Relaxed structures: ScGe2SbTe5

In ScGe2SbTe5, one Sc atom in 4 was replaced by Mg, Zr or Hf. All runs used one cell of 36 atoms, in which the atoms and the lattice relaxed.

Mg substituting for Sc in ScGe2SbTe5 (P3m1), 1 in 4, relaxed in rev-vdW-DF2 (VASP):
{"group": "P3m1", "cell": {"a": 8.433, "c": 16.944}, "sites": [["Ge", "1b", "1/3", "2/3", 0.0948], ["Ge", "1c", "2/3", "1/3", 0.8852], ["Ge", "3d", 0.1666, 0.3332, 0.8991], ["Ge", "3d", 0.3335, 0.1667, 0.1055], ["Mg", "1a", 0, 0, 0.6737], ["Sb", "1a", 0, 0, 0.3225], ["Sb", "3d", 0.0016, 0.5008, 0.3278], ["Sc", "3d", 0.001, 0.5005, 0.6816], ["Te", "1a", 0, 0, 0.9936], ["Te", "1b", "1/3", "2/3", 0.4307], ["Te", "1b", "1/3", "2/3", 0.7861], ["Te", "1c", "2/3", "1/3", 0.1985], ["Te", "1c", "2/3", "1/3", 0.5905], ["Te", "3d", 0.1677, 0.3354, 0.1975], ["Te", "3d", 0.1695, 0.3389, 0.5901], ["Te", "3d", 0.331, 0.1655, 0.4273], ["Te", "3d", 0.3348, 0.1674, 0.7861], ["Te", "3d", 0.5008, 0.0017, 0.9931]]}

Zr substituting for Sc in ScGe2SbTe5 (P3m1), 1 in 4, spin-polarized, relaxed in rev-vdW-DF2 (VASP):
{"group": "P3m1", "cell": {"a": 8.396, "c": 17.169}, "sites": [["Ge", "1b", "1/3", "2/3", 0.1061], ["Ge", "1c", "2/3", "1/3", 0.9023], ["Ge", "3d", 0.1671, 0.3343, 0.9001], ["Ge", "3d", 0.3323, 0.1662, 0.1044], ["Sb", "1a", 0, 0, 0.3269], ["Sb", "3d", 0.5004, 0.0009, 0.3257], ["Sc", "3d", 0.501, 0.002, 0.6823], ["Te", "1a", 0, 0, 0.9924], ["Te", "1b", "1/3", "2/3", 0.4241], ["Te", "1b", "1/3", "2/3", 0.7841], ["Te", "1c", "2/3", "1/3", 0.1959], ["Te", "1c", "2/3", "1/3", 0.5895], ["Te", "3d", 0.0004, 0.5002, 0.9925], ["Te", "3d", 0.1664, 0.3328, 0.1964], ["Te", "3d", 0.1667, 0.3335, 0.5884], ["Te", "3d", 0.3305, 0.1652, 0.7846], ["Te", "3d", 0.3339, 0.167, 0.4253], ["Zr", "1a", 0, 0, 0.6798]]}
